Relaxed structures: Ta3O7F

Films of Ta3O7F with (010) faces were cut to different thicknesses. Each has the bulk's composition, and bare surfaces. Indices refer to the conventional cell of the ordered crystal (Cmmm). The in-plane lattice was held at the bulk's, and all atoms relaxed.

Ta3O7F (Cmmm), relaxed in HSE06:
{"group": "Cmmm", "cell": {"a": 6.435, "b": 10.708, "c": 3.834}, "sites": [["F", "2b", 0, 0.5, 0], ["O", "2d", 0, 0, 0.5], ["O", "4j", 0, 0.3148, 0.5], ["O", "8p", 0.1908, 0.1466, 0], ["Ta", "2a", 0, 0, 0], ["Ta", "4i", 0, 0.3019, 0]]}

Ta3O7F (Cmmm), relaxed in PBEsol:
{"group": "Cmmm", "cell": {"a": 6.442, "b": 10.683, "c": 3.845}, "sites": [["F", "2b", 0, 0.5, 0], ["O", "2d", 0, 0, 0.5], ["O", "4j", 0, 0.3146, 0.5], ["O", "8p", 0.1917, 0.1462, 0], ["Ta", "2a", 0, 0, 0], ["Ta", "4i", 0, 0.3019, 0]]}

Ta3O7F (Cmmm), relaxed in r2SCAN:
{"group": "Cmmm", "cell": {"a": 6.443, "b": 10.71, "c": 3.843}, "sites": [["F", "2b", 0, 0.5, 0], ["O", "2d", 0, 0, 0.5], ["O", "4j", 0, 0.3146, 0.5], ["O", "8p", 0.1913, 0.1463, 0], ["Ta", "2a", 0, 0, 0], ["Ta", "4i", 0, 0.302, 0]]}

Ta3O7F (Cmmm), relaxed in r2SCAN+D3(BJ):
{"group": "Cmmm", "cell": {"a": 6.431, "b": 10.692, "c": 3.838}, "sites": [["F", "2b", 0, 0.5, 0], ["O", "2d", 0, 0, 0.5], ["O", "4j", 0, 0.3149, 0.5], ["O", "8p", 0.1915, 0.1462, 0], ["Ta", "2a", 0, 0, 0], ["Ta", "4i", 0, 0.3021, 0]]}

The (010) surface of Ta3O7F (Cmmm), 5.3 Å film, relaxed in HSE06:
11
Lattice="3.8335 0 0 0 6.435 0 0 0 17.2326" pbc="T T F"
O 1.917 0 6.038
Ta 0 0 6.632
O 0 1.801 7.15
O 0 4.634 7.15
F 0 0 8.616
Ta 0 3.217 8.616
O 1.917 3.217 8.616
O 0 1.801 10.083
O 0 4.634 10.083
Ta 0 0 10.6
O 1.917 0 11.195

The (010) surface of Ta3O7F (Cmmm), 5.3 Å film, relaxed in PBEsol:
11
Lattice="3.845 0 0 0 6.4415 0 0 0 17.2326" pbc="T T F"
O 1.923 0 6.044
Ta 0 0 6.632
O 0 1.809 7.151
O 0 4.632 7.151
F 0 0 8.616
Ta 0 3.221 8.616
O 1.923 3.221 8.616
O 0 1.809 10.082
O 0 4.632 10.082
Ta 0 0 10.6
O 1.923 0 11.188

The (010) surface of Ta3O7F (Cmmm), 5.3 Å film, relaxed in r2SCAN:
11
Lattice="3.8432 0 0 0 6.4426 0 0 0 17.2326" pbc="T T F"
O 1.922 0 6.038
Ta 0 0 6.63
O 0 1.808 7.147
O 0 4.634 7.147
F 0 0 8.616
Ta 0 3.221 8.616
O 1.922 3.221 8.616
O 0 1.808 10.086
O 0 4.634 10.086
Ta 0 0 10.603
O 1.922 0 11.194

The (010) surface of Ta3O7F (Cmmm), 5.3 Å film, relaxed in r2SCAN+D3(BJ):
11
Lattice="3.8381 0 0 0 6.4313 0 0 0 17.2326" pbc="T T F"
O 1.919 0 6.035
Ta 0 0 6.629
O 0 1.807 7.146
O 0 4.625 7.146
F 0 0 8.616
Ta 0 3.216 8.616
O 1.919 3.216 8.616
O 0 1.807 10.087
O 0 4.625 10.087
Ta 0 0 10.604
O 1.919 0 11.198

The (010) surface of Ta3O7F (Cmmm), 10.7 Å film, relaxed in HSE06:
22
Lattice="3.8335 0 0 0 6.435 0 0 0 22.5738" pbc="T T F"
O 1.917 0 6.123
Ta 0 0 6.71
O 0 1.825 7.113
O 0 4.61 7.113
Ta 0 3.217 8.481
O 1.917 3.217 8.523
F 0 0 8.656
O 0 1.998 10.152
O 0 4.437 10.152
O 1.917 0 10.577
Ta 0 0 10.827
Ta 0 3.217 11.747
O 1.917 3.217 11.997
O 0 1.219 12.422
O 0 5.216 12.422
F 0 3.217 13.917
Ta 0 0 14.092
O 1.917 0 14.051
O 0 1.393 15.461
O 0 5.042 15.461
Ta 0 3.217 15.863
O 1.917 3.217 16.451

The (010) surface of Ta3O7F (Cmmm), 10.7 Å film, relaxed in PBEsol:
22
Lattice="3.845 0 0 0 6.4415 0 0 0 22.5738" pbc="T T F"
O 1.923 0 6.132
Ta 0 0 6.712
O 0 1.833 7.115
O 0 4.609 7.115
Ta 0 3.221 8.487
O 1.923 3.221 8.533
F 0 0 8.657
O 0 1.995 10.15
O 0 4.447 10.15
O 1.923 0 10.576
Ta 0 0 10.825
Ta 0 3.221 11.748
O 1.923 3.221 11.998
O 0 1.226 12.424
O 0 5.215 12.424
F 0 3.221 13.917
O 1.923 0 14.041
Ta 0 0 14.087
O 0 1.388 15.458
O 0 5.053 15.458
Ta 0 3.221 15.861
O 1.923 3.221 16.442

The (010) surface of Ta3O7F (Cmmm), 10.7 Å film, relaxed in r2SCAN:
22
Lattice="3.8432 0 0 0 6.4426 0 0 0 22.5738" pbc="T T F"
O 1.922 0 6.126
Ta 0 0 6.709
O 0 1.832 7.107
O 0 4.611 7.107
Ta 0 3.221 8.48
O 1.922 3.221 8.529
F 0 0 8.656
O 0 1.997 10.148
O 0 4.445 10.148
O 1.922 0 10.576
Ta 0 0 10.826
Ta 0 3.221 11.748
O 1.922 3.221 11.998
O 0 1.224 12.425
O 0 5.219 12.425
F 0 3.221 13.918
O 1.922 0 14.045
Ta 0 0 14.094
O 0 1.389 15.467
O 0 5.053 15.467
Ta 0 3.221 15.864
O 1.922 3.221 16.448

The (010) surface of Ta3O7F (Cmmm), 10.7 Å film, relaxed in r2SCAN+D3(BJ):
22
Lattice="3.8381 0 0 0 6.4313 0 0 0 22.5738" pbc="T T F"
O 1.919 0 6.126
Ta 0 0 6.711
O 0 1.831 7.108
O 0 4.6 7.108
Ta 0 3.216 8.484
O 1.919 3.216 8.538
F 0 0 8.657
O 0 1.992 10.149
O 0 4.439 10.149
O 1.919 0 10.573
Ta 0 0 10.825
Ta 0 3.216 11.748
O 1.919 3.216 12.001
O 0 1.223 12.424
O 0 5.208 12.424
F 0 3.216 13.917
O 1.919 0 14.035
Ta 0 0 14.09
O 0 1.385 15.465
O 0 5.047 15.465
Ta 0 3.216 15.863
O 1.919 3.216 16.448

The (010) surface of Ta3O7F (Cmmm), 16.0 Å film, relaxed in HSE06:
33
Lattice="3.8335 0 0 0 6.435 0 0 0 27.9151" pbc="T T F"
O 1.917 0 6.095
Ta 0 0 6.687
O 0 1.814 7.121
O 0 4.621 7.121
Ta 0 3.217 8.497
O 1.917 3.217 8.505
F 0 0 8.65
O 0 1.999 10.153
O 0 4.436 10.153
O 1.917 0 10.56
Ta 0 0 10.765
Ta 0 3.217 11.802
O 1.917 3.217 11.971
O 0 1.225 12.389
O 0 5.21 12.389
Ta 0 0 13.958
O 1.917 0 13.958
F 0 3.217 13.958
O 0 1.225 15.526
O 0 5.21 15.526
O 1.917 3.217 15.944
Ta 0 3.217 16.113
Ta 0 0 17.15
O 1.917 0 17.355
O 0 1.999 17.762
O 0 4.436 17.762
F 0 0 19.265
Ta 0 3.217 19.418
O 1.917 3.217 19.41
O 0 1.814 20.795
O 0 4.621 20.795
Ta 0 0 21.228
O 1.917 0 21.821

The (010) surface of Ta3O7F (Cmmm), 16.0 Å film, relaxed in PBEsol:
33
Lattice="3.845 0 0 0 6.4415 0 0 0 27.9151" pbc="T T F"
O 1.923 0 6.11
Ta 0 0 6.695
O 0 1.822 7.13
O 0 4.62 7.13
Ta 0 3.221 8.509
O 1.923 3.221 8.52
F 0 0 8.656
O 0 1.996 10.159
O 0 4.446 10.159
O 1.923 0 10.567
Ta 0 0 10.772
Ta 0 3.221 11.809
O 1.923 3.221 11.975
O 0 1.232 12.396
O 0 5.209 12.396
Ta 0 0 13.958
O 1.923 0 13.958
F 0 3.221 13.958
O 0 1.232 15.519
O 0 5.209 15.519
O 1.923 3.221 15.94
Ta 0 3.221 16.106
Ta 0 0 17.143
O 1.923 0 17.348
O 0 1.996 17.756
O 0 4.446 17.756
F 0 0 19.259
Ta 0 3.221 19.406
O 1.923 3.221 19.395
O 0 1.822 20.785
O 0 4.62 20.785
Ta 0 0 21.22
O 1.923 0 21.805

The (010) surface of Ta3O7F (Cmmm), 16.0 Å film, relaxed in r2SCAN:
33
Lattice="3.8432 0 0 0 6.4426 0 0 0 27.9151" pbc="T T F"
O 1.922 0 6.096
Ta 0 0 6.684
O 0 1.821 7.114
O 0 4.621 7.114
Ta 0 3.221 8.495
O 1.922 3.221 8.511
F 0 0 8.648
O 0 1.998 10.15
O 0 4.445 10.15
O 1.922 0 10.56
Ta 0 0 10.764
Ta 0 3.221 11.803
O 1.922 3.221 11.97
O 0 1.23 12.391
O 0 5.213 12.391
Ta 0 0 13.958
O 1.922 0 13.958
F 0 3.221 13.958
O 0 1.23 15.524
O 0 5.213 15.524
O 1.922 3.221 15.945
Ta 0 3.221 16.112
Ta 0 0 17.151
O 1.922 0 17.355
O 0 1.998 17.766
O 0 4.445 17.766
F 0 0 19.267
Ta 0 3.221 19.42
O 1.922 3.221 19.404
O 0 1.821 20.801
O 0 4.621 20.801
Ta 0 0 21.231
O 1.922 0 21.819

The (010) surface of Ta3O7F (Cmmm), 16.0 Å film, relaxed in r2SCAN+D3(BJ):
33
Lattice="3.8381 0 0 0 6.4313 0 0 0 27.9151" pbc="T T F"
O 1.919 0 6.1
Ta 0 0 6.69
O 0 1.821 7.12
O 0 4.611 7.12
Ta 0 3.216 8.503
O 1.919 3.216 8.524
F 0 0 8.653
O 0 1.993 10.155
O 0 4.438 10.155
O 1.919 0 10.562
Ta 0 0 10.768
Ta 0 3.216 11.807
O 1.919 3.216 11.977
O 0 1.229 12.394
O 0 5.203 12.394
Ta 0 0 13.958
O 1.919 0 13.958
F 0 3.216 13.958
O 0 1.229 15.521
O 0 5.203 15.521
O 1.919 3.216 15.938
Ta 0 3.216 16.108
Ta 0 0 17.147
O 1.919 0 17.353
O 0 1.993 17.76
O 0 4.438 17.76
F 0 0 19.262
Ta 0 3.216 19.412
O 1.919 3.216 19.391
O 0 1.821 20.795
O 0 4.611 20.795
Ta 0 0 21.225
O 1.919 0 21.815
